Relaxed structures: V2Pd3Au3

In V2Pd3Au3, every Au atom was replaced by Ni, Cu or Pt. Each began in the structure of V2Pd3Au3, and the atoms and the lattice relaxed within its symmetry.

V2Pd3Au3 (Fmmm), spin-polarized, relaxed in OFR2 (VASP):
{"group": "Fmmm", "cell": {"a": 7.825, "b": 7.931, "c": 7.939}, "sites": [["Au", "4a", 0, 0, 0], ["Au", "8e", 0.25, 0.25, 0], ["Pd", "4b", 0, 0, 0.5], ["Pd", "8c", 0, 0.25, 0.25], ["V", "8d", 0.25, 0, 0.25]]}

V2Pd3Au3 (Fmmm), spin-polarized, relaxed in r2SCAN+rVV10 (our DFT code):
{"group": "Fmmm", "cell": {"a": 7.816, "b": 7.939, "c": 8.064}, "sites": [["Au", "4a", 0, 0, 0], ["Au", "8e", 0.25, 0.25, 0], ["Pd", "4b", 0, 0, 0.5], ["Pd", "8c", 0, 0.25, 0.25], ["V", "8d", 0.25, 0, 0.25]]}

V2Pd3Au3 (Fmmm), spin-polarized, relaxed in HSE06 (our DFT code):
{"group": "Fmmm", "cell": {"a": 7.798, "b": 8.092, "c": 8.22}, "sites": [["Au", "4a", 0, 0, 0], ["Au", "8e", 0.25, 0.25, 0], ["Pd", "4b", 0, 0, 0.5], ["Pd", "8c", 0, 0.25, 0.25], ["V", "8d", 0.25, 0, 0.25]]}

V2Ni3Pd3 (Fmmm), spin-polarized, relaxed in PBEsol (our DFT code):
{"group": "Fmmm", "cell": {"a": 7.336, "b": 7.381, "c": 7.435}, "sites": [["Ni", "4b", 0, 0, 0.5], ["Ni", "8d", 0.25, 0, 0.25], ["Pd", "4a", 0, 0, 0], ["Pd", "8c", 0, 0.25, 0.25], ["V", "8e", 0.25, 0.25, 0]]}

V2Ni3Pd3 (Fmmm), spin-polarized, relaxed in r2SCAN+rVV10 (our DFT code):
{"group": "Fmmm", "cell": {"a": 7.313, "b": 7.415, "c": 7.53}, "sites": [["Ni", "4b", 0, 0, 0.5], ["Ni", "8c", 0, 0.25, 0.25], ["Pd", "4a", 0, 0, 0], ["Pd", "8d", 0.25, 0, 0.25], ["V", "8e", 0.25, 0.25, 0]]}

V2Cu3Pd3 (Fmmm), spin-polarized, relaxed in PBEsol (our DFT code):
{"group": "Fmmm", "cell": {"a": 7.316, "b": 7.603, "c": 7.655}, "sites": [["Cu", "4a", 0, 0, 0], ["Cu", "8e", 0.25, 0.25, 0], ["Pd", "4b", 0, 0, 0.5], ["Pd", "8c", 0, 0.25, 0.25], ["V", "8d", 0.25, 0, 0.25]]}

V2Cu3Pd3 (Fmmm), spin-polarized, relaxed in r2SCAN+rVV10 (our DFT code):
{"group": "Fmmm", "cell": {"a": 7.246, "b": 7.708, "c": 7.753}, "sites": [["Cu", "4a", 0, 0, 0], ["Cu", "8e", 0.25, 0.25, 0], ["Pd", "4b", 0, 0, 0.5], ["Pd", "8c", 0, 0.25, 0.25], ["V", "8d", 0.25, 0, 0.25]]}

V2Cu3Pd3 (Fmmm), spin-polarized, relaxed in HSE06 (our DFT code):
{"group": "Fmmm", "cell": {"a": 7.249, "b": 7.907, "c": 7.981}, "sites": [["Cu", "4a", 0, 0, 0], ["Cu", "8e", 0.25, 0.25, 0], ["Pd", "4b", 0, 0, 0.5], ["Pd", "8c", 0, 0.25, 0.25], ["V", "8d", 0.25, 0, 0.25]]}

V2Pd3Pt3 (Fmmm), spin-polarized, relaxed in PBEsol (our DFT code):
{"group": "Fmmm", "cell": {"a": 7.673, "b": 7.702, "c": 7.738}, "sites": [["Pd", "4b", 0, 0, 0.5], ["Pd", "8e", 0.25, 0.25, 0], ["Pt", "4a", 0, 0, 0], ["Pt", "8c", 0, 0.25, 0.25], ["V", "8d", 0.25, 0, 0.25]]}

V2Pd3Pt3 (Fmmm), spin-polarized, relaxed in OFR2 (VASP):
{"group": "Fmmm", "cell": {"a": 7.671, "b": 7.716, "c": 7.783}, "sites": [["Pd", "4b", 0, 0, 0.5], ["Pd", "8e", 0.25, 0.25, 0], ["Pt", "4a", 0, 0, 0], ["Pt", "8c", 0, 0.25, 0.25], ["V", "8d", 0.25, 0, 0.25]]}

V2Pd3Pt3 (Fmmm), spin-polarized, relaxed in r2SCAN+rVV10 (our DFT code):
{"group": "Fmmm", "cell": {"a": 7.705, "b": 7.727, "c": 7.787}, "sites": [["Pd", "4b", 0, 0, 0.5], ["Pd", "8e", 0.25, 0.25, 0], ["Pt", "4a", 0, 0, 0], ["Pt", "8c", 0, 0.25, 0.25], ["V", "8d", 0.25, 0, 0.25]]}

V2Pd3Pt3 (Fmmm), spin-polarized, relaxed in HSE06 (our DFT code):
{"group": "Fmmm", "cell": {"a": 7.788, "b": 7.794, "c": 7.806}, "sites": [["Pd", "4b", 0, 0, 0.5], ["Pd", "8c", 0, 0.25, 0.25], ["Pt", "4a", 0, 0, 0], ["Pt", "8e", 0.25, 0.25, 0], ["V", "8d", 0.25, 0, 0.25]]}

V2Ni3Pd3 (Fmmm), held on the lattice of V2Pd3Au3, spin-polarized, relaxed in r2SCAN (our DFT code) (doubtful):
{"group": "Fmmm", "cell": {"a": 7.849, "b": 7.98, "c": 8.112}, "sites": [["Ni", "4a", 0, 0, 0], ["Ni", "8e", 0.25, 0.25, 0], ["Pd", "4b", 0, 0, 0.5], ["Pd", "8c", 0, 0.25, 0.25], ["V", "8d", 0.25, 0, 0.25]]}

V2Ni3Pd3 (Fmmm), held on the lattice of V2Pd3Au3, spin-polarized, relaxed in PBEsol (our DFT code):
{"group": "Fmmm", "cell": {"a": 7.793, "b": 7.906, "c": 7.929}, "sites": [["Ni", "4a", 0, 0, 0], ["Ni", "8e", 0.25, 0.25, 0], ["Pd", "4b", 0, 0, 0.5], ["Pd", "8c", 0, 0.25, 0.25], ["V", "8d", 0.25, 0, 0.25]]}

V2Ni3Pd3 (Fmmm), held on the lattice of V2Pd3Au3, spin-polarized, relaxed in r2SCAN+rVV10 (our DFT code) (doubtful):
{"group": "Fmmm", "cell": {"a": 7.816, "b": 7.938, "c": 8.065}, "sites": [["Ni", "4a", 0, 0, 0], ["Ni", "8e", 0.25, 0.25, 0], ["Pd", "4b", 0, 0, 0.5], ["Pd", "8c", 0, 0.25, 0.25], ["V", "8d", 0.25, 0, 0.25]]}
